Relaxed structures: Al2AsSb

In Al2AsSb, one Sb atom in 12 (site 1 of 2) was replaced by Si, Se or Sn. All runs used one cell of 48 atoms, in which the atoms and the lattice relaxed.

Al2AsSb (Pmm2), relaxed in r2SCAN:
{"group": "Pmm2", "cell": {"a": 4.189, "b": 12.632, "c": 5.899}, "sites": [["Al", "1a", 0, 0, 0.9836], ["Al", "1d", 0.5, 0.5, 0.5146], ["Al", "2g", 0, 0.3478, 0.0162], ["Al", "2h", 0.5, 0.1821, 0.4816], ["As", "1b", 0, 0.5, 0.7525], ["As", "2h", 0.5, 0.346, 0.2512], ["Sb", "1c", 0.5, 0, 0.2508], ["Sb", "2g", 0, 0.1785, 0.7502]]}

Al2AsSb (Pmm2), relaxed in HSE06:
{"group": "Pmm2", "cell": {"a": 4.188, "b": 12.613, "c": 5.903}, "sites": [["Al", "1a", 0, 0, 0.9838], ["Al", "1d", 0.5, 0.5, 0.5147], ["Al", "2g", 0, 0.3476, 0.0162], ["Al", "2h", 0.5, 0.1817, 0.482], ["As", "1b", 0, 0.5, 0.7525], ["As", "2h", 0.5, 0.3458, 0.2512], ["Sb", "1c", 0.5, 0, 0.2504], ["Sb", "2g", 0, 0.1784, 0.75]]}

Si substituting for Sb (site 1 of 2) in Al2AsSb (Pmm2), 1 in 12, relaxed in r2SCAN:
48
Lattice="-8.3085 0.0011 -5.8917 8.3085 0.0011 -5.8917 0 -12.6089 0.0024" pbc="T T T"
Al 0 -8.218 -11.669
Al 0 -4.394 -11.682
Sb -2.064 -12.577 -10.259
Sb 2.064 -12.577 -10.259
As -2.066 -8.267 -10.273
As 2.066 -8.267 -10.273
As -2.078 -4.365 -10.292
As 2.078 -4.365 -10.292
Al -2.068 -2.287 -8.954
Al 2.068 -2.287 -8.954
Al -1.917 -10.299 -8.838
Al 1.917 -10.299 -8.838
Al -2.07 -6.314 -8.744
Al 2.07 -6.314 -8.744
Sb -4.124 -10.36 -7.367
Sb 4.124 -10.36 -7.367
Sb -4.162 -2.238 -7.357
Sb 4.162 -2.238 -7.357
Si 0 -10.339 -7.337
As -4.162 -6.319 -7.347
As 0 -6.318 -7.341
As 4.162 -6.319 -7.347
Sb 0 -2.208 -7.326
Al 0 -12.44 -6.131
Al -4.157 -12.592 -5.984
Al 4.157 -12.592 -5.984
Al 0 -8.351 -5.905
Al -4.165 -8.239 -5.778
Al 4.165 -8.239 -5.778
Al -4.162 -4.393 -5.805
Al 0 -4.394 -5.806
Al 4.162 -4.393 -5.805
Sb -2.042 -12.602 -4.427
Sb 2.042 -12.602 -4.427
As -2.061 -8.256 -4.436
As 2.061 -8.256 -4.436
As -2.081 -4.368 -4.418
As 2.081 -4.368 -4.418
Al -2.088 -10.306 -3.074
Al 2.088 -10.306 -3.074
Al -2.068 -2.295 -3.08
Al 2.068 -2.295 -3.08
Al -2.074 -6.322 -2.871
Al 2.074 -6.322 -2.871
Sb 0 -10.354 -1.466
As 0 -6.311 -1.46
Sb 0 -2.257 -1.465
Al 0 0 -0.107

Si substituting for Sb (site 1 of 2) in Al2AsSb (Pmm2), 1 in 12, relaxed in PBEsol:
48
Lattice="-8.2888 0.0017 -5.876 8.2888 0.0017 -5.876 0 -12.5857 0.0037" pbc="T T T"
Al 0 -8.2 -11.635
Al 0 -4.387 -11.648
As -2.074 -4.359 -10.265
As 2.074 -4.359 -10.265
Sb -2.059 -12.55 -10.225
Sb 2.059 -12.55 -10.225
As -2.063 -8.25 -10.246
As 2.063 -8.25 -10.246
Al -2.062 -2.282 -8.931
Al 2.062 -2.282 -8.931
Al -1.909 -10.277 -8.814
Al 1.909 -10.277 -8.814
Al -2.065 -6.302 -8.717
Al 2.065 -6.302 -8.717
Sb -4.113 -10.34 -7.35
Sb 4.113 -10.34 -7.35
Si 0 -10.314 -7.314
As -4.152 -6.309 -7.329
As 0 -6.306 -7.321
As 4.152 -6.309 -7.329
Sb -4.151 -2.233 -7.334
Sb 0 -2.204 -7.301
Sb 4.151 -2.233 -7.334
Al 0 -12.415 -6.121
Al -4.148 -12.566 -5.965
Al 4.148 -12.566 -5.965
Al 0 -8.332 -5.887
Al -4.154 -8.224 -5.762
Al 4.154 -8.224 -5.762
Al -4.153 -4.385 -5.79
Al 0 -4.386 -5.787
Al 4.153 -4.385 -5.79
Sb -2.031 -12.58 -4.414
Sb 2.031 -12.58 -4.414
As -2.054 -8.237 -4.427
As 2.054 -8.237 -4.427
As -2.077 -4.363 -4.406
As 2.077 -4.363 -4.406
Al -2.082 -10.287 -3.068
Al 2.082 -10.287 -3.068
Al -2.064 -2.291 -3.073
Al 2.064 -2.291 -3.073
Al -2.07 -6.311 -2.86
Al 2.07 -6.311 -2.86
Sb 0 -10.332 -1.46
As 0 -6.299 -1.459
Sb 0 -2.256 -1.457
Al 0 0 -0.107

Si substituting for Sb (site 1 of 2) in Al2AsSb (Pmm2), 1 in 12, relaxed in HSE06:
48
Lattice="-8.278 0.0012 -5.9125 8.278 0.0012 -5.9125 0 -12.5968 0.0026" pbc="T T T"
Al 0 -8.208 -11.715
Al 0 -4.389 -11.725
Sb -2.059 -12.565 -10.294
Sb 2.059 -12.565 -10.294
As -2.06 -8.259 -10.313
As 2.06 -8.259 -10.313
As -2.071 -4.358 -10.329
As 2.071 -4.358 -10.329
Al -2.056 -2.285 -8.986
Al 2.056 -2.285 -8.986
Al -1.901 -10.288 -8.881
Al 1.901 -10.288 -8.881
Al -2.06 -6.308 -8.776
Al 2.06 -6.308 -8.776
Sb -4.102 -10.349 -7.392
Si 0 -10.326 -7.357
Sb 4.102 -10.349 -7.392
As -4.143 -6.313 -7.369
As 0 -6.314 -7.361
As 4.143 -6.313 -7.369
Sb -4.144 -2.238 -7.382
Sb 0 -2.21 -7.351
Sb 4.144 -2.238 -7.382
Al 0 -12.431 -6.161
Al -4.142 -12.581 -6.015
Al 4.142 -12.581 -6.015
Al 0 -8.347 -5.918
Al -4.146 -8.233 -5.799
Al 4.146 -8.233 -5.799
Al -4.145 -4.387 -5.826
Al 0 -4.386 -5.825
Al 4.145 -4.387 -5.826
Sb -2.031 -12.591 -4.441
Sb 2.031 -12.591 -4.441
As -2.053 -8.246 -4.444
As 2.053 -8.246 -4.444
As -2.073 -4.363 -4.427
As 2.073 -4.363 -4.427
Al -2.086 -10.3 -3.087
Al 2.086 -10.3 -3.087
Al -2.064 -2.289 -3.09
Al 2.064 -2.289 -3.09
Al -2.069 -6.315 -2.879
Al 2.069 -6.315 -2.879
Sb 0 -10.345 -1.469
As 0 -6.303 -1.463
Sb 0 -2.255 -1.468
Al 0 -0.002 -0.114

Se substituting for Sb (site 1 of 2) in Al2AsSb (Pmm2), 1 in 12, relaxed in r2SCAN:
48
Lattice="-8.3702 -0.0025 -5.8637 8.3702 -0.0025 -5.8637 0 -12.5697 -0.0053" pbc="T T T"
Al 0 -8.194 -11.632
Al 0 -4.389 -11.62
As -2.093 -4.362 -10.253
As 2.093 -4.362 -10.253
Sb -2.058 -12.567 -10.229
Sb 2.058 -12.567 -10.229
As -2.06 -8.24 -10.228
As 2.06 -8.24 -10.228
Al -2.044 -10.287 -8.867
Al 2.044 -10.287 -8.867
Al -2.105 -2.306 -8.893
Al 2.105 -2.306 -8.893
Al -2.109 -6.291 -8.695
Al 2.109 -6.291 -8.695
Sb -4.155 -10.32 -7.317
Se 0 -10.305 -7.338
Sb 4.155 -10.32 -7.317
As -4.211 -6.305 -7.327
As 0 -6.308 -7.34
As 4.211 -6.305 -7.327
Sb -4.214 -2.238 -7.333
Sb 0 -2.234 -7.332
Sb 4.214 -2.238 -7.333
Al 0 -12.519 -6.004
Al -4.214 -12.566 -5.95
Al 4.214 -12.566 -5.95
Al 0 -8.198 -5.779
Al -4.202 -4.386 -5.776
Al 0 -4.391 -5.755
Al 4.202 -4.386 -5.776
Al -4.208 -8.196 -5.743
Al 4.208 -8.196 -5.743
Sb -2.087 -12.541 -4.43
Sb 2.087 -12.541 -4.43
As -2.086 -8.239 -4.429
As 2.086 -8.239 -4.429
As -2.101 -4.358 -4.416
As 2.101 -4.358 -4.416
Al -2.073 -2.292 -3.071
Al 2.073 -2.292 -3.071
Al -2.111 -10.273 -3.044
Al 2.111 -10.273 -3.044
Al -2.076 -6.29 -2.861
Al 2.076 -6.29 -2.861
Sb 0 -10.316 -1.475
As 0 -6.285 -1.465
Sb 0 -2.256 -1.471
Al 0 -0.002 -0.117

Se substituting for Sb (site 1 of 2) in Al2AsSb (Pmm2), 1 in 12, relaxed in PBEsol:
48
Lattice="-8.3349 -0.0027 -5.8634 8.3349 -0.0027 -5.8634 0 -12.5699 -0.0059" pbc="T T T"
Al 0 -8.197 -11.634
Al 0 -4.387 -11.621
As -2.085 -4.363 -10.252
As 2.085 -4.363 -10.252
Sb -2.047 -12.57 -10.227
Sb 2.047 -12.57 -10.227
As -2.052 -8.239 -10.224
As 2.052 -8.239 -10.224
Al -2.027 -10.293 -8.87
Al 2.027 -10.293 -8.87
Al -2.096 -2.306 -8.895
Al 2.096 -2.306 -8.895
Al -2.1 -6.29 -8.696
Al 2.1 -6.29 -8.696
Sb -4.133 -10.321 -7.312
Se 0 -10.302 -7.334
Sb 4.133 -10.321 -7.312
As -4.193 -6.306 -7.323
As 0 -6.304 -7.337
As 4.193 -6.306 -7.323
Sb -4.198 -2.236 -7.331
Sb 0 -2.236 -7.328
Sb 4.198 -2.236 -7.331
Al 0 -12.514 -6.02
Al -4.197 -12.566 -5.949
Al 4.197 -12.566 -5.949
Al 0 -8.206 -5.789
Al -4.183 -4.383 -5.78
Al 0 -4.388 -5.757
Al 4.183 -4.383 -5.78
Al -4.19 -8.199 -5.743
Al 4.19 -8.199 -5.743
Sb -2.073 -12.543 -4.428
Sb 2.073 -12.543 -4.428
As -2.077 -8.238 -4.424
As 2.077 -8.238 -4.424
As -2.092 -4.358 -4.413
As 2.092 -4.358 -4.413
Al -2.064 -2.287 -3.077
Al 2.064 -2.287 -3.077
Al -2.106 -10.277 -3.047
Al 2.106 -10.277 -3.047
Al -2.068 -6.291 -2.862
Al 2.068 -6.291 -2.862
Sb 0 -10.316 -1.474
As 0 -6.284 -1.463
Sb 0 -2.258 -1.47
Al 0 -0.003 -0.123

Se substituting for Sb (site 1 of 2) in Al2AsSb (Pmm2), 1 in 12, relaxed in HSE06:
48
Lattice="-8.3429 -0.0037 -5.8758 8.3429 -0.0037 -5.8758 0 -12.5786 -0.008" pbc="T T T"
Al 0 -8.205 -11.657
Al 0 -4.391 -11.646
Sb -2.05 -12.578 -10.254
Sb 2.05 -12.578 -10.254
As -2.086 -4.361 -10.273
As 2.086 -4.361 -10.273
As -2.056 -8.252 -10.246
As 2.056 -8.252 -10.246
Al -2.037 -10.306 -8.893
Al 2.037 -10.306 -8.893
Al -2.095 -2.302 -8.914
Al 2.095 -2.302 -8.914
Al -2.1 -6.296 -8.724
Al 2.1 -6.296 -8.724
Se 0 -10.314 -7.353
As 0 -6.309 -7.352
Sb -4.199 -2.236 -7.35
Sb 4.199 -2.236 -7.35
Sb -4.14 -10.335 -7.333
Sb 4.14 -10.335 -7.333
As -4.195 -6.31 -7.335
As 4.195 -6.31 -7.335
Sb 0 -2.241 -7.343
Al -4.199 -12.577 -5.96
Al 4.199 -12.577 -5.96
Al 0 -12.532 -6.029
Al -4.192 -8.216 -5.759
Al 0 -8.199 -5.793
Al 4.192 -8.216 -5.759
Al -4.186 -4.379 -5.792
Al 0 -4.395 -5.768
Al 4.186 -4.379 -5.792
Sb -2.075 -12.553 -4.442
Sb 2.075 -12.553 -4.442
As -2.079 -8.249 -4.431
As 2.079 -8.249 -4.431
As -2.094 -4.355 -4.42
As 2.094 -4.355 -4.42
Al -2.108 -10.291 -3.056
Al 2.108 -10.291 -3.056
Al -2.065 -2.284 -3.081
Al 2.065 -2.284 -3.081
Al -2.067 -6.295 -2.876
Al 2.067 -6.295 -2.876
Sb 0 -10.325 -1.479
As 0 -6.29 -1.466
Sb 0 -2.255 -1.472
Al 0 -0.002 -0.117

Sn substituting for Sb (site 1 of 2) in Al2AsSb (Pmm2), 1 in 12, relaxed in r2SCAN:
48
Lattice="-8.3365 0.001 -5.913 8.3365 0.001 -5.913 0 -12.6626 0.0022" pbc="T T T"
Al 0 -8.248 -11.728
Al 0 -4.407 -11.728
Sb -2.09 -12.655 -10.339
Sb 2.09 -12.655 -10.339
As -2.084 -4.381 -10.338
As 2.084 -4.381 -10.338
Al -2.041 -10.344 -8.996
Al 2.041 -10.344 -8.996
Al -2.078 -2.303 -8.989
Al 2.078 -2.303 -8.989
Al -2.075 -6.33 -8.781
Al 2.075 -6.33 -8.781
Sb -4.148 -10.401 -7.389
Sb 4.148 -10.401 -7.389
As -4.158 -6.324 -7.372
As 0 -6.328 -7.368
As 4.158 -6.324 -7.372
Sb -4.158 -2.264 -7.38
Sb 0 -2.273 -7.375
Sb 4.158 -2.264 -7.38
Sn 0 -10.414 -7.344
Al -4.148 -12.66 -6.025
Al 0 -12.659 -6.047
Al 4.148 -12.66 -6.025
Al -4.159 -8.251 -5.819
Al 0 -8.278 -5.834
Al 4.159 -8.251 -5.819
Al -4.163 -4.408 -5.811
Al 0 -4.417 -5.821
Al 4.163 -4.408 -5.811
As -6.246 -8.271 -4.435
As -2.087 -8.27 -4.414
As 2.087 -8.27 -4.414
As 6.246 -8.271 -4.435
As -2.082 -4.383 -4.42
As 2.082 -4.383 -4.42
Sb -2.08 -0.008 -4.409
Sb 2.08 -0.008 -4.409
Al -2.087 -10.349 -3.078
Al 2.087 -10.349 -3.078
Al -2.089 -2.314 -3.062
Al 2.089 -2.314 -3.062
Al -2.093 -6.33 -2.861
Al 2.093 -6.33 -2.861
Sb 0 -10.4 -1.467
As 0 -6.329 -1.463
Sb 0 -2.268 -1.472
Al 0 -0.004 -0.112

Sn substituting for Sb (site 1 of 2) in Al2AsSb (Pmm2), 1 in 12, relaxed in PBEsol:
48
Lattice="-8.3167 0.001 -5.896 8.3167 0.001 -5.896 0 -12.6428 0.0021" pbc="T T T"
Al 0 -8.234 -11.692
Al 0 -4.402 -11.694
Sb -2.087 -12.633 -10.305
Sb 2.087 -12.633 -10.305
As -2.079 -4.377 -10.309
As 2.079 -4.377 -10.309
Al -2.033 -10.326 -8.969
Al 2.033 -10.326 -8.969
Al -2.073 -2.298 -8.968
Al 2.073 -2.298 -8.968
Al -2.07 -6.32 -8.754
Al 2.07 -6.32 -8.754
Sb -4.138 -10.383 -7.37
Sb 4.138 -10.383 -7.37
As -4.148 -6.313 -7.354
As 4.148 -6.313 -7.354
Sb -4.146 -2.263 -7.356
Sb 0 -2.274 -7.352
Sb 4.146 -2.263 -7.356
Sn 0 -10.395 -7.32
As 0 -6.32 -7.349
Al -4.136 -12.639 -6.011
Al 4.136 -12.639 -6.011
Al 0 0.002 -6.038
Al 0 -8.263 -5.816
Al -4.148 -8.238 -5.803
Al 4.148 -8.238 -5.803
Al -4.153 -4.403 -5.792
Al 0 -4.413 -5.803
Al 4.153 -4.403 -5.792
As -6.23 -8.255 -4.423
As -2.081 -8.254 -4.404
As 2.081 -8.254 -4.404
As 6.23 -8.255 -4.423
As -2.076 -4.379 -4.407
As 2.076 -4.379 -4.407
Sb -2.072 -0.008 -4.393
Sb 2.072 -0.008 -4.393
Al -2.08 -10.333 -3.072
Al 2.08 -10.333 -3.072
Al -2.085 -2.311 -3.055
Al 2.085 -2.311 -3.055
Al -2.088 -6.32 -2.849
Al 2.088 -6.32 -2.849
Sb 0 -10.383 -1.46
As 0 -6.321 -1.462
Sb 0 -2.266 -1.465
Al 0 -0.005 -0.112

Sn substituting for Sb (site 1 of 2) in Al2AsSb (Pmm2), 1 in 12, relaxed in HSE06:
48
Lattice="-8.3058 0.0011 -5.9347 8.3058 0.0011 -5.9347 0 -12.6506 0.0023" pbc="T T T"
Al 0 -8.237 -11.782
Al 0 -4.399 -11.772
As -2.077 -4.373 -10.373
As 2.077 -4.373 -10.373
Al -2.014 -10.337 -9.061
Al 2.014 -10.337 -9.061
Al -2.068 -2.298 -9.019
Al 2.068 -2.298 -9.019
Al -2.065 -6.322 -8.814
Al 2.065 -6.322 -8.814
Sb -4.106 -10.391 -7.416
Sb 4.106 -10.391 -7.416
As -4.139 -6.316 -7.396
As 0 -6.325 -7.388
As 4.139 -6.316 -7.396
Sb -4.14 -2.265 -7.407
Sb 0 -2.273 -7.401
Sb 4.14 -2.265 -7.407
Sn 0 -10.404 -7.348
Al -4.127 -0.001 -6.055
Al 0 -0.005 -6.062
Al 4.127 -0.001 -6.055
Al 0 -8.269 -5.839
Al -4.137 -8.243 -5.844
Al 4.137 -8.243 -5.844
Al -4.145 -4.4 -5.831
Al 0 -4.408 -5.842
Al 4.145 -4.4 -5.831
Sb -6.222 -12.649 -4.451
Sb 6.222 -12.649 -4.451
As -6.223 -8.259 -4.46
As 6.223 -8.259 -4.46
As -2.082 -8.259 -4.419
As 2.082 -8.259 -4.419
As -2.074 -4.376 -4.431
As 2.074 -4.376 -4.431
Sb -2.073 -0.013 -4.419
Sb 2.073 -0.013 -4.419
Al -2.091 -10.345 -3.09
Al 2.091 -10.345 -3.09
Al -2.085 -2.31 -3.068
Al 2.085 -2.31 -3.068
Al -2.088 -6.319 -2.869
Al 2.088 -6.319 -2.869
Sb 0 -10.392 -1.473
As 0 -6.318 -1.467
Sb 0 -2.269 -1.478
Al 0 -0.01 -0.121
